Relaxed structures: Nb3Pt

In Nb3Pt, a fraction x of the Pt atoms was replaced by Rh. Every composition used one cell of 8 atoms with 2 of these sites, and the atoms and the lattice relaxed.

Nb3Pt (Pm-3n), relaxed in SG4 (VASP):
{"group": "Pm-3n", "cell": {"a": 5.127}, "sites": [["Nb", "6c", 0, 0.5, 0.25], ["Pt", "2a", 0, 0, 0]]}

Nb3Pt (Pm-3n), relaxed in LAK (VASP):
{"group": "Pm-3n", "cell": {"a": 5.232}, "sites": [["Nb", "6c", 0, 0.5, 0.25], ["Pt", "2a", 0, 0, 0]]}

Nb3Pt (Pm-3n), relaxed in vdW-DF-cx (SIESTA):
{"group": "Pm-3n", "cell": {"a": 5.144}, "sites": [["Nb", "6c", 0, 0.5, 0.25], ["Pt", "2a", 0, 0, 0]]}

Nb6RhPt (Pm-3), relaxed in PBEsol (VASP):
{"group": "Pm-3", "cell": {"a": 5.116}, "sites": [["Nb", "6f", 0, 0.5, 0.2488], ["Pt", "1b", 0.5, 0.5, 0.5], ["Rh", "1a", 0, 0, 0]]}

Nb6RhPt (Pm-3), relaxed in SG4 (VASP):
{"group": "Pm-3", "cell": {"a": 5.117}, "sites": [["Nb", "6f", 0, 0.5, 0.2489], ["Pt", "1b", 0.5, 0.5, 0.5], ["Rh", "1a", 0, 0, 0]]}

Nb6RhPt (Pm-3), relaxed in LDA (Quantum ESPRESSO):
{"group": "Pm-3", "cell": {"a": 5.086}, "sites": [["Nb", "6f", 0, 0.5, 0.2486], ["Pt", "1b", 0.5, 0.5, 0.5], ["Rh", "1a", 0, 0, 0]]}

Nb6RhPt (Pm-3), relaxed in LAK (VASP):
{"group": "Pm-3", "cell": {"a": 5.226}, "sites": [["Nb", "6f", 0, 0.5, 0.2494], ["Pt", "1b", 0.5, 0.5, 0.5], ["Rh", "1a", 0, 0, 0]]}

Nb6RhPt (Pm-3), relaxed in HSE06 (VASP):
{"group": "Pm-3", "cell": {"a": 5.132}, "sites": [["Nb", "6f", 0, 0.5, 0.2492], ["Pt", "1b", 0.5, 0.5, 0.5], ["Rh", "1a", 0, 0, 0]]}

Nb6RhPt (Pm-3), relaxed in vdW-DF-cx (SIESTA):
{"group": "Pm-3", "cell": {"a": 5.133}, "sites": [["Nb", "6f", 0, 0.5, 0.2488], ["Pt", "1b", 0.5, 0.5, 0.5], ["Rh", "1a", 0, 0, 0]]}

Nb3Rh (Pm-3n), relaxed in SG4 (VASP):
{"group": "Pm-3n", "cell": {"a": 5.106}, "sites": [["Nb", "6c", 0, 0.5, 0.25], ["Rh", "2a", 0, 0, 0]]}
